Relaxed structures: Ti3Ir2Ge3

Films of Ti3Ir2Ge3 with (10-10) faces were cut to different thicknesses. Each has the bulk's composition, and bare surfaces. Indices refer to the conventional cell of the ordered crystal (P-62m). The in-plane lattice was held at the bulk's, and all atoms relaxed.

Ti3Ir2Ge3 (P-62m), relaxed in r2SCAN:
{"group": "P-62m", "cell": {"a": 7.073, "c": 2.919}, "sites": [["Ge", "3g", 0, 0.2835, 0.5], ["Ir", "2d", "1/3", "2/3", 0.5], ["Ti", "3f", 0, 0.6535, 0]]}

Ti3Ir2Ge3 (P-62m), relaxed in r2SCAN+SOC:
{"group": "P-62m", "cell": {"a": 7.078, "c": 2.916}, "sites": [["Ge", "3g", 0, 0.2845, 0.5], ["Ir", "2d", "1/3", "2/3", 0.5], ["Ti", "3f", 0, 0.6539, 0]]}

The (10-10) surface of Ti3Ir2Ge3 (P-62m), 6.1 Å film, relaxed in r2SCAN:
8
Lattice="7.073 0 0 0 2.9196 0 0 0 17.2977" pbc="T T F"
Ti 4.835 0 6.601
Ge 2.552 1.46 6.675
Ir 7.062 1.46 6.778
Ti 1.061 0 8.649
Ge 5.406 1.46 8.649
Ir 7.062 1.46 10.52
Ge 2.552 1.46 10.623
Ti 4.835 0 10.696

The (10-10) surface of Ti3Ir2Ge3 (P-62m), 6.1 Å film, relaxed in PBEsol:
8
Lattice="7.034 0 0 0 2.895 0 0 0 17.2977" pbc="T T F"
Ti 4.825 0 6.583
Ge 2.555 1.447 6.725
Ir 7.021 1.447 6.786
Ti 1.039 0 8.649
Ge 5.329 1.447 8.649
Ir 7.021 1.447 10.512
Ge 2.555 1.447 10.573
Ti 4.825 0 10.714

The (10-10) surface of Ti3Ir2Ge3 (P-62m), 6.1 Å film, relaxed in r2SCAN+SOC:
8
Lattice="7.0778 0 0 0 2.916 0 0 0 17.2977" pbc="T T F"
Ti 4.837 0 6.602
Ge 2.55 1.458 6.677
Ir 7.067 1.458 6.77
Ti 1.061 0 8.649
Ge 5.42 1.458 8.649
Ir 7.067 1.458 10.527
Ge 2.55 1.458 10.62
Ti 4.837 0 10.696

The (10-10) surface of Ti3Ir2Ge3 (P-62m), 12.2 Å film, relaxed in r2SCAN:
16
Lattice="7.073 0 0 0 2.9196 0 0 0 23.3885" pbc="T T F"
Ge 2.535 1.46 6.634
Ti 4.813 0 6.668
Ir 7.022 1.46 6.725
Ti 1.09 0 8.527
Ge 5.475 1.46 8.705
Ge 2.565 1.46 10.369
Ir 0.028 1.46 10.613
Ti 4.763 0 10.839
Ti 1.227 0 12.549
Ir 3.564 1.46 12.776
Ge 6.101 1.46 13.02
Ge 1.938 1.46 14.684
Ti 4.627 0 14.862
Ti 1.277 0 16.721
Ir 3.486 1.46 16.664
Ge 6.072 1.46 16.754

The (10-10) surface of Ti3Ir2Ge3 (P-62m), 12.2 Å film, relaxed in PBEsol:
16
Lattice="7.034 0 0 0 2.895 0 0 0 23.3885" pbc="T T F"
Ti 4.806 0 6.657
Ge 2.54 1.447 6.698
Ir 6.992 1.447 6.746
Ti 1.053 0 8.553
Ge 5.394 1.447 8.714
Ge 2.571 1.447 10.341
Ir 0.021 1.447 10.615
Ti 4.758 0 10.877
Ti 1.241 0 12.511
Ir 3.538 1.447 12.773
Ge 6.088 1.447 13.048
Ge 1.877 1.447 14.674
Ti 4.57 0 14.835
Ir 3.475 1.447 16.642
Ti 1.289 0 16.731
Ge 6.057 1.447 16.691

The (10-10) surface of Ti3Ir2Ge3 (P-62m), 12.2 Å film, relaxed in r2SCAN+SOC:
16
Lattice="7.0778 0 0 0 2.916 0 0 0 23.3885" pbc="T T F"
Ge 2.534 1.458 6.628
Ti 4.817 0 6.665
Ir 7.029 1.458 6.717
Ti 1.092 0 8.525
Ge 5.489 1.458 8.702
Ge 2.56 1.458 10.368
Ir 0.025 1.458 10.618
Ti 4.765 0 10.833
Ti 1.226 0 12.555
Ir 3.564 1.458 12.77
Ge 6.099 1.458 13.02
Ge 1.95 1.458 14.687
Ti 4.631 0 14.864
Ti 1.278 0 16.723
Ir 3.49 1.458 16.671
Ge 6.073 1.458 16.761

The (10-10) surface of Ti3Ir2Ge3 (P-62m), 18.3 Å film, relaxed in r2SCAN:
24
Lattice="7.073 0 0 0 2.9196 0 0 0 29.4792" pbc="T T F"
Ge 2.537 1.46 6.615
Ti 4.827 0 6.662
Ir 7.029 1.46 6.706
Ti 1.09 0 8.522
Ge 5.503 1.46 8.694
Ge 2.54 1.46 10.34
Ir 0.017 1.46 10.635
Ti 4.735 0 10.783
Ti 1.24 0 12.582
Ir 3.536 1.46 12.731
Ge 6.084 1.46 12.989
Ti 4.634 0 14.74
Ge 1.963 1.46 14.74
Ge 6.084 1.46 16.49
Ir 3.536 1.46 16.748
Ti 1.24 0 16.897
Ti 4.735 0 18.696
Ir 0.017 1.46 18.844
Ge 2.54 1.46 19.139
Ge 5.503 1.46 20.785
Ti 1.09 0 20.958
Ti 4.827 0 22.818
Ir 7.029 1.46 22.773
Ge 2.537 1.46 22.865

The (10-10) surface of Ti3Ir2Ge3 (P-62m), 18.3 Å film, relaxed in PBEsol:
24
Lattice="7.034 0 0 0 2.895 0 0 0 29.4792" pbc="T T F"
Ti 4.811 0 6.668
Ge 2.534 1.447 6.689
Ir 6.993 1.447 6.739
Ti 1.048 0 8.562
Ge 5.426 1.447 8.717
Ge 2.548 1.447 10.328
Ir 0.013 1.447 10.65
Ti 4.732 0 10.835
Ti 1.255 0 12.56
Ir 3.521 1.447 12.741
Ge 6.079 1.447 13.035
Ti 4.576 0 14.74
Ge 1.912 1.447 14.74
Ge 6.079 1.447 16.444
Ir 3.521 1.447 16.739
Ti 1.255 0 16.92
Ti 4.732 0 18.644
Ir 0.013 1.447 18.829
Ge 2.548 1.447 19.151
Ge 5.426 1.447 20.762
Ti 1.048 0 20.917
Ir 6.993 1.447 22.74
Ti 4.811 0 22.811
Ge 2.534 1.447 22.79

The (10-10) surface of Ti3Ir2Ge3 (P-62m), 18.3 Å film, relaxed in r2SCAN+SOC:
24
Lattice="7.0778 0 0 0 2.916 0 0 0 29.4792" pbc="T T F"
Ge 2.534 1.458 6.607
Ti 4.827 0 6.656
Ir 7.033 1.458 6.695
Ti 1.091 0 8.515
Ge 5.513 1.458 8.689
Ge 2.541 1.458 10.337
Ir 0.019 1.458 10.632
Ti 4.742 0 10.78
Ti 1.238 0 12.585
Ir 3.537 1.458 12.726
Ge 6.085 1.458 12.983
Ti 4.638 0 14.74
Ge 1.975 1.458 14.74
Ge 6.085 1.458 16.497
Ir 3.537 1.458 16.753
Ti 1.238 0 16.894
Ti 4.742 0 18.699
Ir 0.019 1.458 18.847
Ge 2.541 1.458 19.143
Ge 5.513 1.458 20.79
Ti 1.091 0 20.964
Ti 4.827 0 22.823
Ir 7.033 1.458 22.784
Ge 2.534 1.458 22.872
